Relaxed structures: Ag9In2Sn

In Ag9In2Sn, one Ag atom in 18 (site 4 of 4) was replaced by Li, Mg or Cu. All runs used one cell of 24 atoms, in which the atoms and the lattice relaxed.

Ag9In2Sn (P2/m), relaxed in PBEsol:
{"group": "P2/m", "cell": {"a": 5.925, "b": 4.073, "c": 9.357, "beta": 108.17}, "sites": [["Ag", "1d", 0.5, 0, 0], ["Ag", "1f", 0, 0.5, 0.5], ["Ag", "1h", 0.5, 0.5, 0.5], ["Ag", "2m", 0.167, 0, 0.3343], ["Ag", "2n", 0.1679, 0.5, 0.8315], ["Ag", "2n", 0.3363, 0.5, 0.1686], ["In", "2m", 0.3327, 0, 0.6653], ["Sn", "1a", 0, 0, 0]]}

Li substituting for Ag (site 4 of 4) in Ag9In2Sn (P2/m), 1 in 18, relaxed in PBEsol:
{"group": "C2/m", "cell": {"a": 11.885, "b": 8.059, "c": 9.405, "beta": 108.49}, "sites": [["Ag", "2b", 0, 0.5, 0], ["Ag", "4f", 0.25, 0.25, 0.5], ["Ag", "4h", 0, 0.2506, 0.5], ["Ag", "4i", 0.1662, 0, 0.6658], ["Ag", "4i", 0.1665, 0.5, 0.6664], ["Ag", "8j", 0.0811, 0.2481, 0.8333], ["Ag", "8j", 0.1649, 0.2473, 0.1672], ["In", "4i", 0.0834, 0, 0.3347], ["In", "4i", 0.0839, 0.5, 0.3341], ["Li", "2a", 0, 0, 0], ["Sn", "4i", 0.2498, 0.5, 0.0011]]}

Mg substituting for Ag (site 4 of 4) in Ag9In2Sn (P2/m), 1 in 18, relaxed in PBEsol:
{"group": "C2/m", "cell": {"a": 11.805, "b": 8.267, "c": 9.321, "beta": 108.35}, "sites": [["Ag", "2b", 0, 0.5, 0], ["Ag", "4f", 0.25, 0.25, 0.5], ["Ag", "4h", 0, 0.2512, 0.5], ["Ag", "4i", 0.166, 0.5, 0.666], ["Ag", "4i", 0.167, 0, 0.6672], ["Ag", "8j", 0.0811, 0.2481, 0.8315], ["Ag", "8j", 0.1658, 0.2473, 0.1686], ["In", "4i", 0.084, 0.5, 0.3346], ["In", "4i", 0.0851, 0, 0.341], ["Mg", "2a", 0, 0, 0], ["Sn", "4i", 0.245, 0.5, 0.0005]]}

Cu substituting for Ag (site 4 of 4) in Ag9In2Sn (P2/m), 1 in 18, relaxed in PBEsol:
{"group": "C2/m", "cell": {"a": 11.726, "b": 8.225, "c": 9.267, "beta": 108.52}, "sites": [["Ag", "2b", 0, 0.5, 0], ["Ag", "4f", 0.25, 0.25, 0.5], ["Ag", "4h", 0, 0.2484, 0.5], ["Ag", "4i", 0.1659, 0.5, 0.6664], ["Ag", "4i", 0.1675, 0, 0.6651], ["Ag", "8j", 0.0815, 0.2478, 0.834], ["Ag", "8j", 0.164, 0.2478, 0.1655], ["Cu", "2a", 0, 0, 0], ["In", "4i", 0.0823, 0, 0.3293], ["In", "4i", 0.0832, 0.5, 0.3344], ["Sn", "4i", 0.2456, 0, 0.9996]]}
